Relaxed structures: Mn2Al2PbGe

The amount of Mo in Mn2Al2PbGe was varied, by putting it in place of one Mn atom in cells of 24 and 12 atoms. In each cell the atoms and the lattice relaxed.

Mo substituting for Mn in Mn2Al2PbGe (P4mm), 12.5% Mo, spin-polarized, relaxed in LDA (Quantum ESPRESSO):
{"group": "Imm2", "cell": {"a": 7.979, "b": 8.022, "c": 12.035}, "sites": [["Al", "4c", 0.2461, 0.5, 0.884], ["Al", "4c", 0.25, 0.5, 0.3855], ["Al", "4d", 0, 0.2508, 0.6209], ["Al", "4d", 0, 0.2606, 0.1178], ["Ge", "4c", 0.2463, 0.5, 0.6087], ["Ge", "4c", 0.2484, 0, 0.6079], ["Mn", "2a", 0, 0, 0.743], ["Mn", "2b", 0, 0.5, 0.2452], ["Mn", "2b", 0, 0.5, 0.7436], ["Mn", "8e", 0.2474, 0.2409, 0.7435], ["Mo", "2a", 0, 0, 0.2416], ["Pb", "4d", 0, 0.2487, 0.8993], ["Pb", "4d", 0, 0.2519, 0.402]]}

Mo substituting for Mn in Mn2Al2PbGe (P4mm), 25% Mo, spin-polarized, relaxed in LDA (Quantum ESPRESSO):
12
Lattice="-4.0093 4.0552 0 -4.0093 -4.0552 0 4.0093 0 6.0568" pbc="T T T"
Mn -4.009 -2.028 0.078
Mo -6.014 0 0.102
Mn -2.005 0 0.057
Mn -4.009 2.028 0.078
Al -2.005 -1.943 1.594
Al -2.005 1.943 1.594
Ge -3.997 0 1.723
Ge -0.012 0 1.723
Pb -2.005 -2.047 4.23
Pb -2.005 2.047 4.23
Al -4.015 0 4.41
Al 0.006 0 4.41
